Computed properties of LiAg3Cl4 (I-42m)

The starting structure is a calculated one from the Alexandria database (agm003557605).

How was it computed?
The DFT code relaxed the cell in HSE06, with the DFT code's soft PAW datasets, plane waves to 420 eV, Gaussian smearing of 0.02 eV. That geometry also served for r2SCAN+D4+SOC and the hybrid HISS+SOC. A copy was also relaxed with r2SCAN.

Computing times, on virtual CPUs of a shared Intel Xeon server
Method | k-points | One run
HSE06 | 6×6×6 | 2.5 min on 6 CPUs
r2SCAN | 6×6×6 | 72 s on 1 CPU
r2SCAN+D4+SOC | 6×6×6 | 2.3 min on 2 CPUs
HISS+SOC | 3×3×3 | 5.6 min on 2 CPUs
One run is the wall time to compute the 8-atom cell from scratch, at fixed geometry with those k-points, plus any analysis of its bands, orbitals and charges, which differs between methods.

HISS is a doubly range-separated hybrid on PBE, with exact exchange only at middle range.

Where are the atoms?
data_LiAg3Cl4
_symmetry_space_group_name_H-M 'I-42m'
_symmetry_Int_Tables_number 121
_cell_length_a 5.914
_cell_length_b 5.914
_cell_length_c 11.76
_cell_angle_alpha 90
_cell_angle_beta 90
_cell_angle_gamma 90
loop_
_atom_site_label
_atom_site_fract_x
_atom_site_fract_y
_atom_site_fract_z
Li1 0 0 0
Cl1 0.2671 0.2671 0.383
Ag1 0 0 0.5
Ag2 0 0.5 0.25

Li has 4 Cl at 2.39 Å; Ag has 4 Cl at 2.62 Å.

What does the calculation predict?
Band gap (eV): HSE06 gives 3.42, r2SCAN gives 2.33, r2SCAN+D4+SOC gives 2.26, HISS+SOC gives 4.01
Formation energy (eV/atom): HSE06 gives −0.951, r2SCAN gives −0.962
Volume per atom (Å³): HSE06 gives 25.71, r2SCAN gives 24.98
Harmonic-mean electron mass (m_e): r2SCAN gives 0.394, r2SCAN+D4+SOC gives 0.399
Harmonic-mean hole mass (m_e): r2SCAN gives 1.71, r2SCAN+D4+SOC gives 1.56

In HSE06 the gap is direct.

What is known of its stability?
At 0 K, PBEsol in a DFT program finds no imaginary vibration at the zone centre.